Relaxed structures: MoSTe

Sheets with different numbers of (0001) layers were taken from layered MoSTe, stacked as in the bulk. Indices refer to the conventional cell of the ordered crystal (P3m1). Each sheet stands free in vacuum, and its atoms and in-plane lattice relaxed.

MoSTe (P3m1), relaxed in PBE+D3(BJ) (GPAW):
{"group": "P3m1", "cell": {"a": 3.314, "c": 25.639}, "sites": [["Mo", "1a", 0, 0, 0.3836], ["Mo", "1a", 0, 0, 0.8848], ["Mo", "1b", "1/3", "2/3", 0.1342], ["Mo", "1b", "1/3", "2/3", 0.609], ["S", "1a", 0, 0, 0.1918], ["S", "1a", 0, 0, 0.5514], ["S", "1b", "1/3", "2/3", 0.4408], ["S", "1b", "1/3", "2/3", 0.9424], ["Te", "1a", 0, 0, 0.0595], ["Te", "1a", 0, 0, 0.6835], ["Te", "1b", "1/3", "2/3", 0.3088], ["Te", "1b", "1/3", "2/3", 0.8101]]}

A sheet of MoSTe (P3m1), 1 layer, relaxed in PBE+D3(BJ) (GPAW):
3
Lattice="3.3213 0 0 -1.6607 2.8764 0 0 0 16.3941" pbc="T T F"
Te 0 1.918 6.506
Mo 0 0 8.413
S 0 1.918 9.895

A sheet of MoSTe (P3m1), 2 layers, relaxed in PBE+D3(BJ) (GPAW):
6
Lattice="3.3176 0 0 -1.6588 2.8731 0 0 0 22.7926" pbc="T T F"
Te 0 1.915 6.491
Mo 0 0 8.399
S 0 1.915 9.881
Te 0 0 12.923
Mo 0 1.915 14.834
S 0 0 16.313

A sheet of MoSTe (P3m1), 3 layers, relaxed in PBE+D3(BJ) (GPAW):
9
Lattice="3.3175 0 0 -1.6588 2.873 0 0 0 29.0263" pbc="T T F"
Te 0 1.915 6.484
Mo 0 0 8.396
S 0 1.915 9.876
Te 0 0 12.91
Mo 0 1.915 14.823
S 0 0 16.294
S 0 1.915 19.157
Mo 0 0 20.634
Te 0 1.915 22.542

A sheet of MoSTe (P3m1), 4 layers, relaxed in PBE+D3(BJ) (GPAW):
12
Lattice="3.3158 0 0 -1.6579 2.8715 0 0 0 35.679" pbc="T T F"
Te 0 1.914 6.473
Mo 0 0 8.386
S 0 1.914 9.866
Te 0 0 12.906
Mo 0 1.914 14.82
S 0 0 16.291
S 0 1.914 19.15
Mo 0 0 20.627
Te 0 1.914 22.535
Te 0 0 25.808
Mo 0 1.914 27.718
S 0 0 29.201
